Relaxed structures: Ga3AlAs2Sb2

In Ga3AlAs2Sb2, one Ga atom in 12 (site 2 of 3) was replaced by Si, Ge or Sn. All runs used one cell of 32 atoms, in which the atoms and the lattice relaxed.

Ga3AlAs2Sb2 (P1), relaxed in r2SCAN:
32
Lattice="5.6846 -2.0974 7.1395 6.9484 6.2788 -0.0043 -8.2133 2.0896 7.1389" pbc="T T T"
Ga 3.251 2.092 1.804
As 5.671 6.276 2.225
Ga -0.732 2.091 3.546
Ga 6.217 4.184 3.544
Sb 1.881 2.092 4.009
Sb 8.83 4.185 4.007
Sb 1.881 6.278 4.007
Al 2.647 0 5.371
Al -4.302 2.094 5.37
Al 2.646 4.187 5.368
As 5.064 -0.005 5.802
As -1.885 2.089 5.801
As 5.064 4.181 5.799
Ga 5.592 2.089 7.128
Ga -1.357 4.182 7.128
Ga 12.541 4.181 7.126
Ga 5.592 6.275 7.126
Sb 1.257 -0.007 7.585
Sb -5.692 2.087 7.585
Sb 8.206 2.086 7.583
Sb 1.257 4.179 7.583
Ga 1.986 2.088 8.943
Ga 8.935 4.181 8.941
Ga 1.986 6.274 8.941
As 4.407 2.086 9.366
As -2.542 4.18 9.366
As 4.407 6.272 9.364
Ga -1.996 2.087 10.685
Ga 4.952 4.18 10.683
Sb 0.617 2.088 11.148
Al 1.382 4.183 12.507
As 3.799 4.177 12.939

Ga3AlAs2Sb2 (P1), relaxed in PBEsol:
32
Lattice="5.6727 -2.0927 7.1168 6.932 6.2604 -0.0042 -8.1958 2.0858 7.1162" pbc="T T T"
Ga 3.244 2.088 1.798
As 5.659 6.258 2.218
Ga -0.733 2.086 3.533
Ga 6.2 4.171 3.531
Sb 1.872 2.084 3.995
Sb 8.805 4.17 3.993
Sb 1.871 6.259 3.993
Al 2.643 -0.002 5.354
Al -4.291 2.088 5.353
Al 2.642 4.173 5.351
As 5.06 -0.006 5.784
As -1.875 2.083 5.784
As 5.059 4.169 5.782
Ga 5.578 2.082 7.106
Ga -1.356 4.172 7.106
Ga 12.512 4.168 7.104
Ga 5.577 6.257 7.104
Sb 1.252 -0.005 7.562
Sb -5.683 2.084 7.562
Sb 8.185 2.08 7.56
Sb 1.25 4.17 7.56
Ga 1.982 2.084 8.914
Ga 8.915 4.17 8.912
Ga 1.981 6.259 8.912
As 4.398 2.08 9.337
As -2.536 4.169 9.336
As 4.397 6.255 9.334
Ga -1.995 2.082 10.65
Ga 4.938 4.168 10.648
Sb 0.611 2.081 11.112
Al 1.38 4.17 12.468
As 3.797 4.166 12.899

Si substituting for Ga (site 2 of 3) in Ga3AlAs2Sb2 (P1), 1 in 12, relaxed in r2SCAN:
32
Lattice="5.676 -2.0601 7.1411 6.9458 6.2937 0.0266 -8.2068 2.126 7.1668" pbc="T T T"
Ga 3.25 2.111 1.81
As 5.682 6.295 2.258
Ga -0.766 2.077 3.566
Ga 6.209 4.201 3.568
Sb 1.862 2.138 4.012
Sb 8.824 4.242 4.054
Sb 1.861 6.29 4.053
Al 2.665 0.058 5.374
Al -4.29 2.093 5.376
Al 2.668 4.2 5.405
As 5.081 0.031 5.8
As -1.883 2.119 5.827
As 5.08 4.235 5.83
Ga 5.56 2.121 7.117
Ga -1.382 4.189 7.178
Ga 12.521 4.224 7.157
Ga 5.567 6.326 7.179
Sb 1.272 0.069 7.624
Sb -5.687 2.141 7.595
Sb 8.181 2.15 7.594
Sb 1.27 4.221 7.647
Si 1.995 2.141 8.971
Ga 8.941 4.226 8.999
Ga 2 6.352 9.015
As 4.361 2.148 9.384
As -2.538 4.246 9.411
As 4.417 6.344 9.42
Ga -2.014 2.142 10.689
Ga 4.909 4.25 10.743
Sb 0.64 2.158 11.151
Al 1.403 4.265 12.554
As 3.811 4.251 13.013

Si substituting for Ga (site 2 of 3) in Ga3AlAs2Sb2 (P1), 1 in 12, relaxed in PBEsol:
32
Lattice="5.6654 -2.0511 7.1159 6.9321 6.2729 0.0289 -8.1894 2.1203 7.141" pbc="T T T"
Ga 3.245 2.106 1.804
As 5.673 6.274 2.252
Ga -0.767 2.071 3.552
Ga 6.197 4.188 3.558
Sb 1.852 2.135 3.995
Sb 8.803 4.231 4.042
Sb 1.849 6.267 4.037
Al 2.663 0.063 5.355
Al -4.279 2.084 5.354
Al 2.667 4.187 5.389
As 5.079 0.031 5.781
As -1.872 2.112 5.808
As 5.079 4.225 5.814
Ga 5.548 2.115 7.095
Ga 12.497 4.211 7.135
Ga -1.378 4.174 7.155
Ga 5.559 6.307 7.158
Sb 1.268 0.069 7.597
Sb -5.678 2.138 7.566
Sb 8.161 2.146 7.567
Sb 1.264 4.214 7.62
Si 1.99 2.138 8.938
Ga 8.925 4.214 8.97
Ga 1.997 6.336 8.985
As 4.355 2.142 9.352
As -2.53 4.235 9.381
As 4.411 6.324 9.39
Ga -2.008 2.137 10.651
Ga 4.896 4.234 10.704
Sb 0.635 2.153 11.112
Al 1.405 4.254 12.51
As 3.812 4.238 12.971

Ge substituting for Ga (site 2 of 3) in Ga3AlAs2Sb2 (P1), 1 in 12, relaxed in r2SCAN:
32
Lattice="5.6941 -2.0602 7.1466 6.9732 6.3042 0.0252 -8.2327 2.1207 7.1707" pbc="T T T"
Ga 3.264 2.115 1.812
As 5.706 6.306 2.253
Ga -0.747 2.079 3.568
Ga 6.229 4.207 3.568
Sb 1.877 2.132 4.018
Sb 8.849 4.246 4.049
Sb 1.89 6.31 4.053
Al 2.669 0.046 5.376
Al -4.297 2.095 5.393
Al 2.674 4.206 5.398
As 5.085 0.031 5.817
As -1.884 2.119 5.828
As 5.088 4.227 5.83
Ga 5.6 2.123 7.128
Ga -1.387 4.196 7.175
Ga 12.57 4.231 7.16
Ga 5.577 6.324 7.176
Sb 1.248 0.03 7.601
Sb -5.706 2.14 7.606
Sb 8.22 2.156 7.603
Sb 1.256 4.269 7.621
Ge 1.995 2.145 8.975
Ga 8.978 4.235 8.999
Ga 2.01 6.362 9.02
As 4.443 2.153 9.402
As -2.545 4.241 9.413
As 4.433 6.347 9.425
Ga -2.03 2.138 10.707
Ga 4.956 4.256 10.751
Sb 0.607 2.158 11.203
Al 1.407 4.273 12.563
As 3.822 4.257 13.009

Ge substituting for Ga (site 2 of 3) in Ga3AlAs2Sb2 (P1), 1 in 12, relaxed in PBEsol:
32
Lattice="5.6808 -2.0527 7.1238 6.9555 6.2844 0.0272 -8.2132 2.118 7.1489" pbc="T T T"
Ga 3.257 2.111 1.807
As 5.694 6.286 2.248
Ga -0.75 2.072 3.556
Ga 6.212 4.194 3.559
Sb 1.866 2.13 4.003
Sb 8.823 4.235 4.037
Sb 1.875 6.29 4.04
Al 2.666 0.05 5.358
Al -4.285 2.088 5.376
Al 2.671 4.195 5.383
As 5.082 0.031 5.798
As -1.872 2.114 5.812
As 5.085 4.219 5.817
Ga 5.583 2.117 7.107
Ga 12.539 4.217 7.139
Ga -1.386 4.184 7.157
Ga 5.564 6.307 7.157
Sb 1.244 0.029 7.576
Sb -5.696 2.14 7.582
Sb 8.195 2.152 7.579
Sb 1.25 4.266 7.597
Ge 1.986 2.143 8.946
Ga 8.957 4.223 8.975
Ga 2.006 6.349 8.995
As 4.43 2.147 9.372
As -2.537 4.233 9.388
As 4.424 6.33 9.398
Ga -2.025 2.134 10.672
Ga 4.937 4.242 10.717
Sb 0.602 2.156 11.171
Al 1.407 4.265 12.526
As 3.82 4.245 12.973

Sn substituting for Ga (site 2 of 3) in Ga3AlAs2Sb2 (P1), 1 in 12, relaxed in r2SCAN:
32
Lattice="5.7063 -2.0906 7.1855 6.9794 6.3476 0.0182 -8.2483 2.1365 7.2035" pbc="T T T"
Ga 3.271 2.121 1.826
As 5.715 6.349 2.262
Ga -0.725 2.079 3.595
Ga 6.227 4.238 3.576
Sb 8.86 4.248 4.048
Sb 1.901 2.127 4.051
Sb 1.907 6.378 4.064
Al 2.679 0.01 5.38
Al 2.675 4.245 5.386
Al -4.303 2.106 5.452
As 5.087 0.013 5.857
As -1.881 2.136 5.858
As 5.086 4.243 5.85
Ga 5.633 2.131 7.147
Ga 12.586 4.247 7.192
Ga -1.428 4.251 7.19
Ga 5.545 6.356 7.186
Sb 1.213 -0.093 7.567
Sb 1.22 4.388 7.581
Sb 8.252 2.142 7.657
Sb -5.717 2.154 7.664
Sn 1.989 2.144 9.011
Ga 8.996 4.23 9.042
Ga 2.01 6.412 9.055
As 4.573 2.147 9.47
As -2.551 4.267 9.461
As 4.436 6.381 9.464
Ga -2.071 2.149 10.767
Ga 4.981 4.293 10.801
Sb 0.543 2.161 11.373
Al 1.403 4.31 12.639
As 3.821 4.284 13.056

Sn substituting for Ga (site 2 of 3) in Ga3AlAs2Sb2 (P1), 1 in 12, relaxed in PBEsol:
32
Lattice="5.7009 -2.0725 7.1555 6.9727 6.3166 0.0251 -8.2393 2.1328 7.177" pbc="T T T"
Ga 3.269 2.115 1.821
As 5.71 6.321 2.258
Ga -0.726 2.067 3.583
Ga 6.22 4.218 3.569
Sb 1.892 2.124 4.032
Sb 8.843 4.236 4.035
Sb 1.9 6.352 4.051
Al 2.68 0.018 5.358
Al -4.294 2.099 5.433
Al 2.676 4.229 5.37
As 5.089 0.019 5.835
As -1.872 2.132 5.838
As 5.087 4.23 5.835
Ga 5.63 2.123 7.124
Ga -1.424 4.231 7.171
Ga 12.578 4.228 7.17
Ga 5.542 6.329 7.168
Sb 1.207 -0.085 7.534
Sb 8.24 2.145 7.627
Sb -5.714 2.155 7.634
Sb 1.214 4.386 7.551
Sn 1.985 2.146 8.978
Ga 8.99 4.221 9.013
Ga 2.01 6.393 9.03
As 4.571 2.145 9.435
As -2.548 4.257 9.429
As 4.433 6.358 9.435
Ga -2.067 2.145 10.727
Ga 4.977 4.275 10.763
Sb 0.536 2.163 11.333
Al 1.406 4.304 12.593
As 3.825 4.275 13.011
